Relaxed structures: Pb3Ge3WO12

Biaxial strain was applied to Pb3Ge3WO12 in the (0001) plane. Positive strain is tensile. Indices refer to the conventional cell of the ordered crystal (R3). The atoms and the rest of the lattice relaxed, so that the only stress is the imposed one.

Pb3Ge3WO12 (R3), -2% biaxial strain in the (0001) plane, relaxed in PBEsol (Quantum ESPRESSO):
{"group": "R3", "cell": {"a": 11.179, "c": 8.784}, "sites": [["Ge", "9b", 0.0164, 0.1621, 0.3057], ["O", "9b", 0.0193, 0.4027, 0.0591], ["O", "9b", 0.1471, 0.0063, 0.108], ["O", "9b", 0.1479, 0.1362, 0.8594], ["O", "9b", 0.1546, 0.139, 0.3752], ["Pb", "9b", 0.0261, 0.5005, 0.3076], ["W", "3a", 0, 0, 0.9549]]}

Pb3Ge3WO12 (R3), -1% biaxial strain in the (0001) plane, relaxed in PBEsol (Quantum ESPRESSO):
{"group": "R3", "cell": {"a": 11.293, "c": 8.714}, "sites": [["Ge", "9b", 0.0157, 0.1602, 0.3069], ["O", "9b", 0.0232, 0.4029, 0.0604], ["O", "9b", 0.145, 0.0044, 0.1072], ["O", "9b", 0.1484, 0.1323, 0.8564], ["O", "9b", 0.1529, 0.1381, 0.3764], ["Pb", "9b", 0.0234, 0.4963, 0.3086], ["W", "3a", 0, 0, 0.9524]]}

Pb3Ge3WO12 (R3), +1% biaxial strain in the (0001) plane, relaxed in PBEsol (Quantum ESPRESSO):
{"group": "R3", "cell": {"a": 11.521, "c": 8.58}, "sites": [["Ge", "9b", 0.0148, 0.1568, 0.3092], ["O", "9b", 0.03, 0.4037, 0.0621], ["O", "9b", 0.1411, 0.0009, 0.1058], ["O", "9b", 0.1489, 0.1249, 0.8509], ["O", "9b", 0.1499, 0.1362, 0.3789], ["Pb", "9b", 0.018, 0.4882, 0.3103], ["W", "3a", 0, 0, 0.9478]]}

Pb3Ge3WO12 (R3), +2% biaxial strain in the (0001) plane, relaxed in PBEsol (Quantum ESPRESSO):
{"group": "R3", "cell": {"a": 11.635, "c": 8.52}, "sites": [["Ge", "9b", 0.0144, 0.1552, 0.3104], ["O", "9b", 0.0007, 0.1399, 0.1053], ["O", "9b", 0.033, 0.4043, 0.0626], ["O", "9b", 0.1484, 0.1351, 0.3802], ["O", "9b", 0.1489, 0.1213, 0.8486], ["Pb", "9b", 0.0152, 0.4842, 0.3109], ["W", "3a", 0, 0, 0.9458]]}

Pb3Ge3WO12 (R3), +2% biaxial strain in the (0001) plane, other dimensions held, relaxed in PBEsol (Quantum ESPRESSO):
{"group": "R3", "cell": {"a": 11.635, "c": 8.645}, "sites": [["Ge", "9b", 0.0142, 0.1551, 0.3091], ["O", "9b", 0.0331, 0.4046, 0.0611], ["O", "9b", 0.1401, 0.0005, 0.1069], ["O", "9b", 0.1482, 0.1351, 0.378], ["O", "9b", 0.1488, 0.1208, 0.8531], ["Pb", "9b", 0.0154, 0.483, 0.3087], ["W", "3a", 0, 0, 0.9496]]}
